Relaxed structures: Rb2Cu2Cl3Br3

A uniaxial stress strained Rb2Cu2Cl3Br3 along [100]. Positive strain is tensile. Indices refer to the conventional cell of the ordered crystal (Cm). The atoms and the rest of the lattice relaxed, so that the only stress is the imposed one.

Rb2Cu2Cl3Br3 (Cm), -1% uniaxial strain along [100], relaxed in PBEsol (VASP):
{"group": "Cm", "cell": {"a": 12.024, "b": 6.909, "c": 6.157, "beta": 91.08}, "sites": [["Br", "2a", 0.326, 0.5, 0.7194], ["Br", "4b", 0.4201, 0.2478, 0.2493], ["Cl", "2a", 0.1631, 0, 0.3304], ["Cl", "4b", 0.0802, 0.2341, 0.8013], ["Cu", "2a", 0.0031, 0, 0.5283], ["Cu", "2a", 0.0061, 0, 0.0252], ["Rb", "2a", 0.1694, 0.5, 0.2423], ["Rb", "2a", 0.3319, 0, 0.7632]]}

Rb2Cu2Cl3Br3 (Cm), +1% uniaxial strain along [100], relaxed in PBEsol (VASP):
{"group": "Cm", "cell": {"a": 12.267, "b": 6.857, "c": 6.135, "beta": 90.87}, "sites": [["Br", "2a", 0.3282, 0.5, 0.7196], ["Br", "4b", 0.4217, 0.2462, 0.2496], ["Cl", "2a", 0.1614, 0, 0.3293], ["Cl", "4b", 0.0789, 0.2357, 0.8005], ["Cu", "2a", 0.0033, 0, 0.5282], ["Cu", "2a", 0.0063, 0, 0.0252], ["Rb", "2a", 0.1705, 0.5, 0.2444], ["Rb", "2a", 0.3289, 0, 0.763]]}

Rb2Cu2Cl3Br3 (Cm), +2% uniaxial strain along [100], relaxed in PBEsol (VASP):
{"group": "Cm", "cell": {"a": 12.389, "b": 6.835, "c": 6.125, "beta": 90.81}, "sites": [["Br", "2a", 0.3293, 0.5, 0.7195], ["Br", "4b", 0.4225, 0.2456, 0.2497], ["Cl", "2a", 0.1605, 0, 0.329], ["Cl", "4b", 0.0783, 0.2364, 0.8002], ["Cu", "2a", 0.0034, 0, 0.5282], ["Cu", "2a", 0.0065, 0, 0.0253], ["Rb", "2a", 0.171, 0.5, 0.2451], ["Rb", "2a", 0.3275, 0, 0.763]]}

Rb2Cu2Cl3Br3 (Cm), +2% uniaxial strain along [100], other dimensions held, relaxed in PBEsol (VASP):
{"group": "Cm", "cell": {"a": 12.389, "b": 6.882, "c": 6.144, "beta": 91.0}, "sites": [["Br", "2a", 0.3294, 0.5, 0.7176], ["Br", "4b", 0.4226, 0.2469, 0.2489], ["Cl", "2a", 0.1603, 0, 0.3313], ["Cl", "4b", 0.0782, 0.2348, 0.8016], ["Cu", "2a", 0.0033, 0, 0.5283], ["Cu", "2a", 0.0064, 0, 0.0256], ["Rb", "2a", 0.1708, 0.5, 0.2436], ["Rb", "2a", 0.3281, 0, 0.7627]]}
